Relaxed structures: Lu2TeS

The crystal structure of Lu2TeS was changed from R-3m to P63/mmc or R3m. The composition was held, and the atoms and the lattice relaxed within each structure's symmetry.

Lu2TeS (R-3m), relaxed in r2SCAN (our DFT code):
{"group": "R-3m", "cell": {"a": 3.986, "c": 20.171}, "sites": [["Lu", "6c", 0, 0, 0.2329], ["S", "3b", 0, 0, 0.5], ["Te", "3a", 0, 0, 0]]}

Lu2TeS (R-3m), relaxed in LDA (VASP):
{"group": "R-3m", "cell": {"a": 3.907, "c": 19.817}, "sites": [["Lu", "6c", 0, 0, 0.2333], ["S", "3b", 0, 0, 0.5], ["Te", "3a", 0, 0, 0]]}

Lu2TeS (R-3m), relaxed in SCAN+rVV10 (VASP):
{"group": "R-3m", "cell": {"a": 3.956, "c": 20.009}, "sites": [["Lu", "6c", 0, 0, 0.2327], ["S", "3b", 0, 0, 0.5], ["Te", "3a", 0, 0, 0]]}

Lu2TeS (R-3m), relaxed in HSEsol+SOC (our DFT code):
{"group": "R-3m", "cell": {"a": 3.939, "c": 20.114}, "sites": [["Lu", "6c", 0, 0, 0.2331], ["S", "3b", 0, 0, 0.5], ["Te", "3a", 0, 0, 0]]}

Lu2TeS (R-3m), relaxed in optB88-vdW (CP2K):
{"group": "R-3m", "cell": {"a": 4.01, "c": 20.121}, "sites": [["Lu", "6c", 0, 0, 0.2322], ["S", "3b", 0, 0, 0.5], ["Te", "3a", 0, 0, 0]]}

Lu2TeS (P63/mmc), relaxed in PBEsol (our DFT code):
{"group": "P6_3/mmc", "cell": {"a": 3.881, "c": 13.519}, "sites": [["Lu", "4f", "1/3", "2/3", 0.6021], ["S", "2a", 0, 0, 0], ["Te", "2c", "1/3", "2/3", 0.25]]}

Lu2TeS (P63/mmc), relaxed in LDA (VASP):
{"group": "P6_3/mmc", "cell": {"a": 3.856, "c": 13.413}, "sites": [["Lu", "4f", "1/3", "2/3", 0.6022], ["S", "2a", 0, 0, 0], ["Te", "2c", "1/3", "2/3", 0.25]]}

Lu2TeS (P63/mmc), relaxed in SCAN+rVV10 (VASP):
{"group": "P6_3/mmc", "cell": {"a": 3.912, "c": 13.485}, "sites": [["Lu", "4f", "1/3", "2/3", 0.6021], ["S", "2a", 0, 0, 0], ["Te", "2c", "1/3", "2/3", 0.25]]}

Lu2TeS (R3m), relaxed in PBEsol (our DFT code):
{"group": "R3m", "cell": {"a": 3.855, "c": 20.651}, "sites": [["Lu", "3a", 0, 0, 0.0003], ["Lu", "3a", 0, 0, 0.8048], ["S", "3a", 0, 0, 0.4004], ["Te", "3a", 0, 0, 0.5699]]}

Lu2TeS (R3m), relaxed in LDA (VASP):
{"group": "R3m", "cell": {"a": 3.828, "c": 20.479}, "sites": [["Lu", "3a", 0, 0, 0.1953], ["Lu", "3a", 0, 0, 0.9997], ["S", "3a", 0, 0, 0.5996], ["Te", "3a", 0, 0, 0.4302]]}

Lu2TeS (R3m), relaxed in SCAN+rVV10 (VASP):
{"group": "R3m", "cell": {"a": 3.88, "c": 20.685}, "sites": [["Lu", "3a", 0, 0, 0.0003], ["Lu", "3a", 0, 0, 0.805], ["S", "3a", 0, 0, 0.3999], ["Te", "3a", 0, 0, 0.5702]]}

Lu2TeS (R3m), relaxed in HSE06 (our DFT code):
{"group": "R3m", "cell": {"a": 3.92, "c": 20.852}, "sites": [["Lu", "3a", 0, 0, 0.195], ["Lu", "3a", 0, 0, 0.9995], ["S", "3a", 0, 0, 0.6004], ["Te", "3a", 0, 0, 0.4298]]}

Lu2TeS (R3m), relaxed in HSEsol+SOC (our DFT code):
{"group": "R3m", "cell": {"a": 3.875, "c": 20.636}, "sites": [["Lu", "3a", 0, 0, 0.0005], ["Lu", "3a", 0, 0, 0.8049], ["S", "3a", 0, 0, 0.3999], ["Te", "3a", 0, 0, 0.57]]}

Lu2TeS (R3m), relaxed in optB88-vdW (CP2K):
{"group": "R3m", "cell": {"a": 3.92, "c": 20.905}, "sites": [["Lu", "3a", 0, 0, 0.1956], ["Lu", "3a", 0, 0, 0.9992], ["S", "3a", 0, 0, 0.6002], ["Te", "3a", 0, 0, 0.4297]]}
